Relaxed structures: Co2NiAl

Films of Co2NiAl with (11-20) faces were cut to different thicknesses. Each has the bulk's composition, and bare surfaces. The in-plane lattice was held at the bulk's, and all atoms relaxed.

Co2NiAl (R3m), spin-polarized, relaxed in PBEsol:
{"group": "R3m", "cell": {"a": 2.562, "c": 47.083}, "sites": [["Al", "3a", 0, 0, 0.1252], ["Al", "3a", 0, 0, 0.9998], ["Co", "3a", 0, 0, 0.2499], ["Co", "3a", 0, 0, 0.3752], ["Co", "3a", 0, 0, 0.6242], ["Co", "3a", 0, 0, 0.8756], ["Ni", "3a", 0, 0, 0.5], ["Ni", "3a", 0, 0, 0.7502]]}

Co2NiAl (R3m), spin-polarized, relaxed in r2SCAN (doubtful):
{"group": "R3m", "cell": {"a": 2.576, "c": 47.86}, "sites": [["Al", "3a", 0, 0, 0.0001], ["Al", "3a", 0, 0, 0.8748], ["Co", "3a", 0, 0, 0.1251], ["Co", "3a", 0, 0, 0.376], ["Co", "3a", 0, 0, 0.6239], ["Co", "3a", 0, 0, 0.7506], ["Ni", "3a", 0, 0, 0.2493], ["Ni", "3a", 0, 0, 0.5002]]}

The (11-20) surface of Co2NiAl (R3m), 3.8 Å film, spin-polarized, relaxed in PBEsol:
24
Lattice="15.7638 0.0007 0 -0.4167 4.4185 0 0 0 15.5636" pbc="T T F"
Al 5.662 2.755 6.283
Al -0.188 2.188 6.361
Ni 7.848 0.032 6.597
Ni 3.862 1.073 6.597
Co 13.702 0.544 6.678
Co 9.653 1.721 6.68
Co 11.485 3.35 6.68
Co 1.691 3.814 6.673
Al 5.854 0.548 7.782
Co 11.657 1.163 7.782
Co 1.85 1.661 7.782
Ni 7.567 2.287 7.782
Co 13.536 2.744 7.782
Ni 3.754 3.21 7.782
Co 9.454 3.862 7.782
Al -0.376 4.391 7.782
Co 13.702 0.544 8.885
Co 9.653 1.721 8.883
Co 11.485 3.35 8.884
Co 1.691 3.814 8.891
Ni 7.848 0.032 8.967
Ni 3.862 1.073 8.967
Al -0.188 2.188 9.203
Al 5.662 2.755 9.281

The (11-20) surface of Co2NiAl (R3m), 3.8 Å film, spin-polarized, relaxed in r2SCAN (doubtful):
24
Lattice="16.0226 0.0174 0 -0.4188 4.4413 0 0 0 15.5636" pbc="T T F"
Al -0.195 2.219 6.31
Al 5.768 2.809 6.323
Ni 7.978 0.07 6.605
Co 13.916 0.583 6.638
Ni 3.941 1.112 6.62
Co 9.834 1.731 6.668
Co 11.695 3.279 6.691
Co 1.71 3.852 6.663
Al 5.971 0.582 7.782
Co 11.835 1.005 7.782
Co 1.91 1.678 7.782
Ni 7.712 2.314 7.782
Co 13.74 2.74 7.782
Ni 3.815 3.306 7.782
Co 9.556 3.891 7.782
Al -0.412 4.433 7.782
Co 13.916 0.583 8.925
Ni 3.941 1.112 8.944
Co 9.834 1.731 8.895
Co 11.695 3.279 8.873
Co 1.71 3.852 8.901
Ni 7.978 0.07 8.959
Al 5.768 2.809 9.241
Al -0.195 2.219 9.254

The (11-20) surface of Co2NiAl (R3m), 5.1 Å film, spin-polarized, relaxed in PBEsol:
32
Lattice="15.7638 0.0007 0 -0.4167 4.4185 0 0 0 16.8454" pbc="T T F"
Al 5.651 2.765 6.241
Al -0.194 2.175 6.294
Ni 7.869 0.039 6.631
Ni 3.843 1.087 6.641
Co 13.695 0.53 6.734
Co 1.68 3.787 6.725
Co 9.666 1.732 6.764
Co 11.495 3.33 6.774
Al 5.86 0.559 7.674
Co 1.831 1.66 7.748
Ni 7.578 2.298 7.716
Co 13.545 2.707 7.736
Ni 3.728 3.239 7.73
Al -0.388 4.383 7.693
Co 11.696 1.131 7.753
Co 9.46 3.931 7.773
Ni 7.786 0.089 9.13
Co 13.754 0.497 9.11
Ni 3.936 1.03 9.115
Co 9.668 1.722 9.073
Co 11.488 3.34 9.092
Co 1.622 3.869 9.098
Al -0.179 2.174 9.153
Al 5.652 2.768 9.172
Co 11.703 1.121 10.071
Co 1.888 1.578 10.121
Co 13.487 2.739 10.111
Co 9.458 3.942 10.081
Ni 7.661 2.248 10.215
Ni 3.634 3.296 10.204
Al 5.859 0.556 10.604
Al -0.403 4.385 10.551

The (11-20) surface of Co2NiAl (R3m), 5.1 Å film, spin-polarized, relaxed in r2SCAN:
32
Lattice="16.0226 0.0174 0 -0.4188 4.4413 0 0 0 16.8454" pbc="T T F"
Al -0.168 2.178 6.307
Al 5.753 2.788 6.273
Ni 7.989 0.053 6.627
Ni 3.948 1.089 6.634
Co 9.802 1.755 6.743
Co 1.749 3.818 6.722
Co 13.908 0.569 6.764
Co 11.651 3.376 6.77
Al 5.967 0.567 7.683
Co 1.921 1.644 7.733
Ni 7.697 2.312 7.704
Co 13.737 2.74 7.712
Ni 3.818 3.273 7.711
Al -0.379 4.397 7.689
Co 11.834 1.14 7.767
Co 9.582 3.951 7.766
Ni 7.907 0.092 9.141
Co 13.946 0.519 9.133
Ni 4.028 1.052 9.135
Co 9.791 1.73 9.079
Co 11.624 3.361 9.079
Co 1.712 3.864 9.113
Al -0.17 2.177 9.156
Al 5.757 2.787 9.163
Co 11.861 1.155 10.075
Co 1.958 1.597 10.123
Co 13.699 2.79 10.082
Co 9.592 3.976 10.103
Ni 7.779 2.274 10.218
Ni 3.739 3.31 10.211
Al -0.377 4.399 10.538
Al 5.962 0.568 10.573

The (11-20) surface of Co2NiAl (R3m), 6.4 Å film, spin-polarized, relaxed in PBEsol:
40
Lattice="15.7638 0.0007 0 -0.4167 4.4185 0 0 0 18.1272" pbc="T T F"
Al 15.553 2.207 6.245
Al 5.658 2.75 6.202
Ni 3.823 1.113 6.635
Ni 7.493 4.394 6.628
Co 13.665 0.577 6.707
Co 1.678 3.8 6.73
Co 9.693 1.683 6.775
Co 11.479 3.345 6.753
Al 5.864 0.545 7.614
Al -0.411 4.414 7.637
Ni 7.61 2.247 7.738
Co 11.699 1.122 7.819
Co 1.831 1.663 7.782
Co 13.514 2.752 7.762
Ni 3.712 3.26 7.757
Co 9.481 3.866 7.83
Ni 7.812 0.053 9.064
Co 13.755 0.525 9.064
Ni 3.894 1.065 9.064
Co 9.672 1.707 9.064
Al -0.205 2.209 9.064
Al 5.665 2.752 9.064
Co 11.538 3.345 9.064
Co 1.619 3.877 9.064
Co 11.699 1.122 10.308
Co 1.831 1.663 10.345
Co 9.481 3.866 10.298
Ni 7.61 2.247 10.389
Co 13.514 2.752 10.365
Ni 3.712 3.26 10.37
Al 5.864 0.545 10.514
Al -0.411 4.414 10.49
Co 13.665 0.577 11.42
Co 9.693 1.683 11.352
Co 11.479 3.345 11.374
Co 1.678 3.8 11.397
Ni 3.823 1.113 11.492
Ni 7.493 4.394 11.499
Al 15.553 2.207 11.883
Al 5.658 2.75 11.926

The (11-20) surface of Co2NiAl (R3m), 6.4 Å film, spin-polarized, relaxed in r2SCAN (doubtful):
40
Lattice="16.0226 0.0174 0 -0.4188 4.4413 0 0 0 18.1272" pbc="T T F"
Al 15.8 2.226 6.223
Al 5.751 2.776 6.243
Ni 3.916 1.109 6.64
Ni 7.609 4.442 6.627
Co 13.885 0.602 6.718
Co 1.738 3.789 6.73
Co 9.825 1.72 6.76
Co 11.647 3.394 6.77
Al 5.98 0.556 7.629
Al -0.407 4.425 7.611
Ni 7.727 2.282 7.725
Co 11.851 1.153 7.837
Co 1.925 1.639 7.815
Co 13.715 2.768 7.769
Ni 3.802 3.28 7.756
Co 9.608 3.918 7.816
Ni 7.952 0.075 9.064
Co 13.957 0.529 9.064
Ni 4.002 1.049 9.064
Co 9.82 1.751 9.064
Al 15.81 2.231 9.064
Al 5.775 2.773 9.064
Co 11.703 3.387 9.064
Co 1.693 3.897 9.064
Co 11.851 1.153 10.291
Co 1.925 1.639 10.313
Co 9.608 3.918 10.311
Ni 7.727 2.282 10.403
Co 13.715 2.768 10.358
Ni 3.802 3.28 10.371
Al 5.98 0.556 10.499
Al -0.407 4.425 10.516
Co 13.885 0.602 11.41
Co 9.825 1.72 11.368
Co 11.647 3.394 11.358
Co 1.738 3.789 11.398
Ni 3.916 1.109 11.488
Ni 7.609 4.442 11.5
Al 15.8 2.226 11.905
Al 5.751 2.776 11.884
